Relaxed structures: ScAgSe2

In ScAgSe2, a fraction x of the Ag atoms was replaced by Li. Every composition used one cell of 16 atoms with 4 of these sites, and the atoms and the lattice relaxed.

ScAgSe2 (P-421m), relaxed in HSE06 (VASP):
{"group": "P-42_1m", "cell": {"a": 6.593, "c": 4.042}, "sites": [["Ag", "2a", 0, 0, 0], ["Sc", "2c", 0, 0.5, 0.2064], ["Se", "4e", 0.1975, 0.6975, 0.7139]]}

Sc4LiAg3Se8 (I-4), relaxed in PBEsol (VASP):
{"group": "I-4", "cell": {"a": 9.113, "c": 8.026}, "sites": [["Ag", "2b", 0, 0, 0.5], ["Ag", "4f", 0, 0.5, 0.0035], ["Li", "2a", 0, 0, 0], ["Sc", "8g", 0.242, 0.753, 0.3996], ["Se", "8g", 0.0489, 0.7512, 0.6519], ["Se", "8g", 0.0491, 0.7551, 0.1377]]}

Sc4LiAg3Se8 (I-4), relaxed in r2SCAN (VASP):
{"group": "I-4", "cell": {"a": 9.311, "c": 8.025}, "sites": [["Ag", "2b", 0, 0, 0.5], ["Ag", "4f", 0, 0.5, 0.0138], ["Li", "2a", 0, 0, 0], ["Sc", "8g", 0.2457, 0.754, 0.3911], ["Se", "8g", 0.0509, 0.7583, 0.1347], ["Se", "8g", 0.0515, 0.7488, 0.6424]]}

Sc2LiAgSe4 (Ima2), relaxed in PBEsol (VASP):
{"group": "Ima2", "cell": {"a": 9.17, "b": 9.136, "c": 7.906}, "sites": [["Ag", "4a", 0, 0, 0.5052], ["Li", "4a", 0, 0, 0.991], ["Sc", "4b", 0.25, 0.2366, 0.6088], ["Sc", "4b", 0.25, 0.7431, 0.8935], ["Se", "4b", 0.25, 0.0488, 0.8727], ["Se", "4b", 0.25, 0.0494, 0.3492], ["Se", "8c", 0.0486, 0.7447, 0.6399]]}

Sc2LiAgSe4 (Ima2), relaxed in r2SCAN (VASP):
{"group": "Ima2", "cell": {"a": 9.313, "b": 9.289, "c": 7.964}, "sites": [["Ag", "4a", 0, 0, 0.5117], ["Li", "4a", 0, 0, 0.9871], ["Sc", "4b", 0.25, 0.2421, 0.6149], ["Sc", "4b", 0.25, 0.7428, 0.8862], ["Se", "4b", 0.25, 0.0497, 0.8725], ["Se", "4b", 0.25, 0.0516, 0.3592], ["Se", "8c", 0.0504, 0.7409, 0.6342]]}

Sc4Li3AgSe8 (I-4), relaxed in PBEsol (VASP):
{"group": "I-4", "cell": {"a": 9.189, "c": 7.792}, "sites": [["Ag", "2d", 0, 0.5, 0.75], ["Li", "2c", 0, 0.5, 0.25], ["Li", "4e", 0, 0, 0.2584], ["Sc", "8g", 0.2443, 0.7464, 0.6352], ["Se", "8g", 0.0481, 0.7506, 0.3791], ["Se", "8g", 0.0486, 0.7563, 0.8889]]}

Sc4Li3AgSe8 (I-4), relaxed in r2SCAN (VASP):
{"group": "I-4", "cell": {"a": 9.29, "c": 7.9}, "sites": [["Ag", "2d", 0, 0.5, 0.75], ["Li", "2c", 0, 0.5, 0.25], ["Li", "4e", 0, 0, 0.2626], ["Sc", "8g", 0.2464, 0.2534, 0.8701], ["Se", "8g", 0.0492, 0.7493, 0.377], ["Se", "8g", 0.0503, 0.7587, 0.882]]}

ScLiSe2 (P-421m), relaxed in HSE06 (VASP):
{"group": "P-42_1m", "cell": {"a": 6.539, "c": 3.92}, "sites": [["Li", "2a", 0, 0, 0], ["Sc", "2c", 0, 0.5, 0.2497], ["Se", "4e", 0.2008, 0.7008, 0.7495]]}

ScLiSe2 (P-421m), relaxed in PBEsol (VASP):
{"group": "P-42_1m", "cell": {"a": 6.511, "c": 3.854}, "sites": [["Li", "2a", 0, 0, 0], ["Sc", "2c", 0, 0.5, 0.2424], ["Se", "4e", 0.2023, 0.7023, 0.7426]]}

ScLiSe2 (P-421m), relaxed in r2SCAN (VASP):
{"group": "P-42_1m", "cell": {"a": 6.558, "c": 3.922}, "sites": [["Li", "2a", 0, 0, 0], ["Sc", "2c", 0, 0.5, 0.2503], ["Se", "4e", 0.2012, 0.7012, 0.7497]]}
